Relaxed structures: NbW3Se5Te3

In NbW3Se5Te3, one Se atom in 10 (site 5 of 5) was replaced by S, Cl or Br. All runs used one cell of 24 atoms, in which the atoms and the lattice relaxed.

NbW3Se5Te3 (P1), relaxed in r2SCAN+rVV10 (our DFT code):
24
Lattice="-0.003 -6.8605 -0.0006 1.2209 3.4303 -5.8151 12.5466 1.7211 5.6559" pbc="T T T"
W 4.324 -1.714 -4.184
W 4.326 1.717 -4.184
Se 2.538 -3.428 -3.546
Se 2.539 0.002 -3.546
Se 5.707 0.001 -2.885
Se 5.709 3.431 -2.885
Nb 3.704 -3.429 -1.213
Nb 3.706 0.001 -1.213
Se 1.871 -5.143 -0.594
Se 1.873 -1.713 -0.593
Te 8.427 -3.425 -0.271
Te 8.429 0.005 -0.27
Se 5.128 -1.714 0.093
Se 5.13 1.716 0.094
Te 11.996 0.003 0.476
Te 11.997 3.434 0.477
W 10.002 -1.711 1.12
W 10.003 1.719 1.121
Se 8.019 -5.14 2.689
Se 8.021 -1.71 2.689
Te 11.449 -1.711 3.409
Te 11.451 1.719 3.41
W 9.411 -3.426 3.944
W 9.413 0.005 3.945

NbW3Se5Te3 (P1), relaxed in rVV10 (our DFT code):
24
Lattice="0.0004 -6.9652 -0.0014 1.237 3.4814 -5.9021 12.5992 1.7416 5.7139" pbc="T T T"
W 4.355 -1.742 -4.248
W 4.355 1.74 -4.247
Se 2.536 -3.483 -3.603
Se 2.536 -0.001 -3.603
Se 5.767 -0.001 -2.93
Se 5.767 3.482 -2.93
Nb 3.73 -3.483 -1.241
Nb 3.73 0 -1.24
Se 1.868 -5.224 -0.61
Se 1.867 -1.741 -0.609
Te 8.449 -3.481 -0.299
Te 8.449 0.002 -0.298
Se 5.175 -1.741 0.09
Se 5.175 1.741 0.091
Te 12.079 -0.001 0.462
Te 12.079 3.482 0.463
W 10.05 -1.742 1.116
W 10.05 1.741 1.117
Se 8.032 -5.224 2.704
Se 8.031 -1.742 2.705
Te 11.527 -1.742 3.439
Te 11.527 1.74 3.44
W 9.453 -3.484 3.979
W 9.453 -0.001 3.979

NbW3Se5Te3 (P1), relaxed in rev-vdW-DF2 (CP2K):
24
Lattice="0 -6.9193 -0.0006 1.2261 3.4592 -5.8665 12.6042 1.7303 5.7038" pbc="T T T"
W 4.343 -1.731 -4.219
W 4.343 1.728 -4.219
Se 2.535 -3.461 -3.584
Se 2.535 -0.002 -3.584
Se 5.749 -0.001 -2.917
Se 5.749 3.458 -2.917
Nb 3.724 -3.461 -1.233
Nb 3.724 -0.001 -1.233
Se 1.869 -5.19 -0.598
Se 1.869 -1.731 -0.598
Te 8.456 -3.458 -0.275
Te 8.456 0.002 -0.274
Se 5.161 -1.73 0.095
Se 5.161 1.729 0.095
Te 12.067 0.001 0.483
Te 12.067 3.461 0.483
W 10.047 -1.728 1.14
W 10.047 1.731 1.141
Se 8.045 -5.189 2.714
Se 8.045 -1.729 2.714
Te 11.528 -1.729 3.442
Te 11.528 1.73 3.442
W 9.459 -3.459 3.972
W 9.459 0.001 3.972

S substituting for Se (site 5 of 5) in NbW3Se5Te3 (P1), 1 in 10, relaxed in r2SCAN+rVV10 (our DFT code):
24
Lattice="-0.0003 -6.8388 0 1.1991 3.4195 -5.8037 12.538 1.7102 5.6865" pbc="T T T"
W 4.347 1.71 -4.232
W 4.329 -1.709 -4.143
Se 2.553 -3.434 -3.533
Se 2.553 0.016 -3.533
Se 5.723 0.017 -2.885
Se 5.723 3.404 -2.885
Nb 3.725 -3.356 -1.195
Nb 3.725 -0.062 -1.195
Se 1.919 -5.129 -0.582
Se 1.827 -1.709 -0.605
Te 8.387 -3.415 -0.221
Te 8.385 -0.004 -0.221
S 5.026 -1.709 0.065
Se 5.127 1.71 0.084
Te 11.969 0.001 0.518
Te 11.965 3.419 0.517
W 9.972 -1.708 1.164
W 9.969 1.708 1.159
Se 7.993 -5.128 2.732
Se 7.992 -1.71 2.731
Te 11.429 -1.711 3.445
Te 11.426 1.711 3.442
W 9.389 -3.418 3.986
W 9.389 -0.001 3.983

S substituting for Se (site 5 of 5) in NbW3Se5Te3 (P1), 1 in 10, relaxed in rVV10 (our DFT code):
24
Lattice="0.0003 -6.9448 0.0001 1.2139 3.4724 -5.8912 12.5791 1.7357 5.748" pbc="T T T"
W 4.371 1.736 -4.293
W 4.356 -1.737 -4.224
Se 2.546 -3.484 -3.594
Se 2.546 0.011 -3.594
Se 5.777 0.01 -2.936
Se 5.777 3.461 -2.936
Nb 3.744 -3.424 -1.227
Nb 3.743 -0.049 -1.228
Se 1.902 -5.209 -0.606
Se 1.825 -1.737 -0.623
Te 8.397 -3.467 -0.237
Te 8.394 -0.005 -0.238
S 5.045 -1.736 0.05
Se 5.175 1.736 0.074
Te 12.043 0 0.512
Te 12.038 3.473 0.512
W 10.011 -1.734 1.171
W 10.007 1.734 1.162
Se 7.996 -5.208 2.758
Se 7.993 -1.736 2.759
Te 11.497 -1.738 3.486
Te 11.496 1.737 3.478
W 9.421 -3.472 4.03
W 9.421 -0.001 4.028

S substituting for Se (site 5 of 5) in NbW3Se5Te3 (P1), 1 in 10, relaxed in rev-vdW-DF2 (CP2K):
24
Lattice="0.0001 -6.9035 0 1.2029 3.4518 -5.8532 12.5819 1.7257 5.7356" pbc="T T T"
W 4.362 1.726 -4.259
W 4.348 -1.726 -4.198
Se 2.549 -3.461 -3.574
Se 2.549 0.009 -3.573
Se 5.761 0.009 -2.92
Se 5.761 3.443 -2.92
Nb 3.741 -3.41 -1.219
Nb 3.741 -0.042 -1.219
Se 1.904 -5.178 -0.594
Se 1.836 -1.726 -0.61
Te 8.397 -3.447 -0.214
Te 8.394 -0.006 -0.215
S 5.032 -1.726 0.058
Se 5.168 1.726 0.081
Te 12.023 0 0.531
Te 12.019 3.451 0.531
W 10.002 -1.725 1.191
W 9.998 1.723 1.185
Se 8.004 -5.177 2.765
Se 8.002 -1.726 2.764
Te 11.494 -1.727 3.483
Te 11.49 1.727 3.479
W 9.422 -3.45 4.019
W 9.423 -0.001 4.016

Cl substituting for Se (site 5 of 5) in NbW3Se5Te3 (P1), 1 in 10, relaxed in r2SCAN+rVV10 (our DFT code):
24
Lattice="-0.0007 -6.828 -0.0001 1.2051 3.414 -5.7952 12.5738 1.7084 5.674" pbc="T T T"
W 4.309 -1.707 -4.153
W 4.308 1.707 -4.139
Se 2.517 -3.426 -3.529
Se 2.518 0.012 -3.529
Se 5.724 -0.001 -2.878
Se 5.724 3.415 -2.878
Nb 3.714 -3.427 -1.239
Nb 3.714 0.014 -1.239
Se 1.882 -5.121 -0.602
Se 1.897 -1.707 -0.587
Te 8.436 -3.411 -0.231
Te 8.438 -0.001 -0.231
Cl 5.04 -1.707 0.084
Se 5.133 1.707 0.099
Te 12.018 0.002 0.514
Te 12.019 3.414 0.514
W 10.023 -1.706 1.156
W 10.02 1.709 1.155
Se 8.036 -5.119 2.718
Se 8.039 -1.706 2.719
Te 11.477 -1.706 3.438
Te 11.478 1.707 3.435
W 9.437 -3.414 3.972
W 9.437 0.002 3.972

Cl substituting for Se (site 5 of 5) in NbW3Se5Te3 (P1), 1 in 10, relaxed in rVV10 (our DFT code):
24
Lattice="-0.0007 -6.9329 -0.0001 1.2237 3.4664 -5.8824 12.6174 1.7346 5.7281" pbc="T T T"
W 4.342 -1.733 -4.218
W 4.342 1.734 -4.204
Se 2.518 -3.478 -3.584
Se 2.519 0.013 -3.584
Se 5.785 -0.001 -2.922
Se 5.785 3.467 -2.922
Nb 3.74 -3.48 -1.261
Nb 3.741 0.015 -1.261
Se 1.877 -5.199 -0.618
Se 1.893 -1.733 -0.602
Te 8.445 -3.463 -0.262
Te 8.447 -0.001 -0.262
Cl 5.084 -1.733 0.078
Se 5.181 1.733 0.097
Te 12.091 0.001 0.495
Te 12.092 3.466 0.495
W 10.061 -1.733 1.147
W 10.057 1.735 1.145
Se 8.035 -5.198 2.729
Se 8.037 -1.732 2.73
Te 11.542 -1.732 3.464
Te 11.542 1.733 3.461
W 9.465 -3.466 4.003
W 9.464 0.002 4.003

Cl substituting for Se (site 5 of 5) in NbW3Se5Te3 (P1), 1 in 10, relaxed in rev-vdW-DF2 (CP2K):
24
Lattice="0.0002 -6.8921 -0.0001 1.2115 3.4459 -5.8464 12.6491 1.7226 5.7249" pbc="T T T"
W 4.336 -1.724 -4.19
W 4.338 1.722 -4.18
Se 2.527 -3.459 -3.562
Se 2.527 0.011 -3.562
Se 5.77 -0.002 -2.907
Se 5.77 3.446 -2.907
Nb 3.74 -3.457 -1.247
Nb 3.74 0.009 -1.247
Se 1.887 -5.17 -0.604
Se 1.897 -1.724 -0.59
Te 8.473 -3.444 -0.232
Te 8.474 -0.003 -0.232
Cl 5.069 -1.724 0.087
Se 5.173 1.722 0.103
Te 12.098 0.001 0.52
Te 12.098 3.445 0.52
W 10.08 -1.724 1.174
W 10.075 1.723 1.172
Se 8.072 -5.168 2.744
Se 8.073 -1.723 2.745
Te 11.563 -1.722 3.47
Te 11.563 1.723 3.467
W 9.494 -3.446 4.001
W 9.492 0.002 4.001

Br substituting for Se (site 5 of 5) in NbW3Se5Te3 (P1), 1 in 10, relaxed in r2SCAN+rVV10 (our DFT code):
24
Lattice="0.0006 -6.8463 0.0002 1.2226 3.4232 -5.8091 12.6142 1.7102 5.6563" pbc="T T T"
W 4.307 -1.711 -4.161
W 4.304 1.712 -4.124
Se 2.512 -3.431 -3.539
Se 2.512 0.008 -3.539
Se 5.716 -0.004 -2.874
Se 5.715 3.428 -2.874
Nb 3.705 -3.453 -1.245
Nb 3.704 0.031 -1.245
Se 1.864 -5.135 -0.598
Se 1.913 -1.711 -0.579
Te 8.503 -3.427 -0.274
Te 8.504 0 -0.274
Br 5.177 -1.711 0.121
Se 5.12 1.712 0.109
Te 12.071 -0.001 0.479
Te 12.072 3.421 0.478
W 10.078 -1.714 1.119
W 10.076 1.711 1.122
Se 8.089 -5.136 2.684
Se 8.093 -1.714 2.684
Te 11.522 -1.712 3.409
Te 11.524 1.709 3.409
W 9.486 -3.427 3.941
W 9.484 0 3.941

Br substituting for Se (site 5 of 5) in NbW3Se5Te3 (P1), 1 in 10, relaxed in rVV10 (our DFT code):
24
Lattice="0.0006 -6.9526 0.0001 1.2431 3.4762 -5.8969 12.663 1.7369 5.7078" pbc="T T T"
W 4.344 -1.739 -4.227
W 4.341 1.737 -4.187
Se 2.516 -3.485 -3.595
Se 2.516 0.006 -3.595
Se 5.781 -0.006 -2.919
Se 5.781 3.48 -2.919
Nb 3.734 -3.51 -1.269
Nb 3.734 0.031 -1.269
Se 1.863 -5.216 -0.614
Se 1.913 -1.739 -0.594
Te 8.516 -3.48 -0.31
Te 8.517 0.002 -0.31
Br 5.229 -1.739 0.117
Se 5.173 1.737 0.106
Te 12.145 0 0.457
Te 12.147 3.476 0.456
W 10.118 -1.74 1.107
W 10.116 1.739 1.111
Se 8.09 -5.215 2.692
Se 8.094 -1.739 2.693
Te 11.589 -1.737 3.431
Te 11.592 1.737 3.433
W 9.516 -3.479 3.968
W 9.514 0.002 3.969

Br substituting for Se (site 5 of 5) in NbW3Se5Te3 (P1), 1 in 10, relaxed in rev-vdW-DF2 (CP2K):
24
Lattice="-0.001 -6.9114 -0.0002 1.2345 3.4557 -5.8592 12.6787 1.7298 5.6949" pbc="T T T"
W 4.333 -1.729 -4.198
W 4.333 1.727 -4.163
Se 2.518 -3.464 -3.574
Se 2.519 0.007 -3.574
Se 5.761 -0.005 -2.902
Se 5.761 3.459 -2.902
Nb 3.726 -3.485 -1.257
Nb 3.726 0.028 -1.257
Se 1.864 -5.184 -0.603
Se 1.91 -1.728 -0.584
Te 8.534 -3.455 -0.287
Te 8.536 0.005 -0.288
Br 5.207 -1.729 0.123
Se 5.157 1.727 0.112
Te 12.147 0.003 0.475
Te 12.148 3.458 0.475
W 10.128 -1.726 1.125
W 10.128 1.731 1.129
Se 8.117 -5.181 2.697
Se 8.122 -1.725 2.698
Te 11.601 -1.725 3.431
Te 11.604 1.729 3.432
W 9.534 -3.455 3.958
W 9.532 0.005 3.96
